Computed properties of CdHg2ZnTe3S (Pm)

CdHg2ZnTe3S was derived from CdHg2ZnTe4 (Amm2; itself made from ZnTe by substitution) by replacing 25% of the Te by S in an ordered pattern.

Our DFT code relaxed the cell in r2SCAN, with our DFT code's soft PAW datasets, plane waves to 500 eV, Gaussian smearing of 0.02 eV. A copy was also relaxed with the hybrid HSE06 (VASP) and PBEsol (our DFT code).

Computing times, on virtual CPUs of a shared Intel Xeon server
Method | k-points | One run
r2SCAN (our DFT code) | 6×4×4 | 3.9 min on 1 CPU
PBEsol (our DFT code) | 6×4×4 | 2.3 min on 1 CPU
mBJ (VASP) | 6×4×4 | not given
HSE06 (VASP) | 4×2×2 | not given
One run is the wall time to compute the 8-atom cell from scratch, at fixed geometry with those k-points, plus any analysis of its bands, orbitals and charges, which differs between methods. Semilocal runs correct the energies, forces and stresses of HSE06 (VASP) for a coarse k-mesh, and a single run's time leaves them out.

Spin-orbit coupling is left out of the properties listed below, though the crystal holds Hg and Te. The formation energy's elemental references include the S8 molecule. The HSE06 k-mesh is coarse, which can put its gap about 0.1 eV off.

The crystal is monoclinic (Pm). Its primitive cell in extended XYZ format, in Å:
8
Lattice="4.465 0 0 0 4.4257 6.2302 0 -4.4902 6.2759" pbc="T T T"
Zn 0 -0.237 3.029
Cd 0 0.167 9.265
S 0 2.294 7.841
Te 2.233 -0.069 4.545
Te 0 -2.379 8
Te 2.233 -0.041 10.932
Hg 2.233 2.185 6.321
Hg 2.233 -2.209 6.345

Band gap (eV): r2SCAN gives 0.00, HSE06 gives 0.38, PBEsol gives 0.00
Formation energy (eV/atom): r2SCAN gives −0.380, HSE06 gives −0.413, PBEsol gives −0.273
Volume per atom (Å³): r2SCAN gives 31.12, HSE06 gives 31.21, PBEsol gives 30.25
Bulk modulus (GPa): PBEsol gives 46
Shear modulus (GPa): PBEsol gives 15
Debye temperature from elasticity (K): PBEsol gives 161

It has no band gap in r2SCAN.

At 0 K, r2SCAN finds no imaginary vibration at the zone centre. Its r2SCAN energy of mixing from CdHg2ZnTe4 and CdHg2ZnS4 in the Amm2 structure is +32 meV/atom.